Trigonal Cs4BiNbI12 from first principles

The starting structure is that of Cs2SnI6 (Fm-3m), with Sn replaced by equal parts of Bi and Nb in one ordered arrangement.

Structure relaxed by PBE in our DFT code. Also run on that structure: the hybrid HSE06@PBE (GPAW). Relaxed separately: the machine-learned potential PET-OMat-S.

Computing times, on virtual CPUs of a shared Intel Xeon (Granite Rapids) server
Method | k-points | One run
PBE (our DFT code) | 3×3×3 | 2 min on 2 CPUs
r2SCAN (our DFT code) | 3×3×3 | 53 s on 2 CPUs
HSE06@PBE (GPAW) | 2×2×2 | not given
PET-OMat-S | n/a | under 1 s on 1 CPU
One run is the wall time to compute the 18-atom cell from scratch, at fixed geometry with those k-points, plus any analysis of its bands, orbitals and charges, which differs between methods.

Spin-orbit coupling is left out of the properties listed below, though the crystal holds Bi and I. The formation energy's elemental references include the I2 molecule.

The crystal is trigonal (R-3m). Its primitive cell in extended XYZ format, in Å:
18
Lattice="-4.3172 7.4776 0 4.3172 7.4776 0 -4.3172 -2.4925 -13.9397" pbc="T T T"
Nb 0 0 0
I -1.973 6.124 -12.334
I -2.171 8.717 -8.802
I -6.662 6.124 -12.334
I -2.146 1.239 -8.802
I -4.317 4.999 -8.802
I -4.317 10.185 -12.334
I -2.171 11.224 -5.137
I 2.344 6.339 -1.606
I -2.146 3.746 -5.137
I -2.344 6.339 -1.606
I 0 2.278 -1.606
I 0 7.463 -5.137
Cs -4.317 2.493 -11.777
Cs 0 4.985 -8.291
Cs -4.317 7.478 -5.648
Cs 0 9.97 -2.163
Bi -4.317 2.493 -6.97

Nb has 6 I at 2.79 Å; Bi has 6 I at 3.11 Å.

Property | PBE | HSE06@PBE | PET-OMat-S
Band gap (eV) | 0.39 | 1.37 | n/a
Formation energy (eV/atom) | −1.104 | n/a | −1.098
Volume per atom (Å³) | 50.00 | n/a | 50.35
Highest TO phonon at Γ (cm⁻¹) | 188 | n/a | 186

In PBE the gap is direct; the valence edge is mainly I p; the conduction edge is mainly Nb d.

At 0 K, PBE finds a vibration that is very soft or unstable.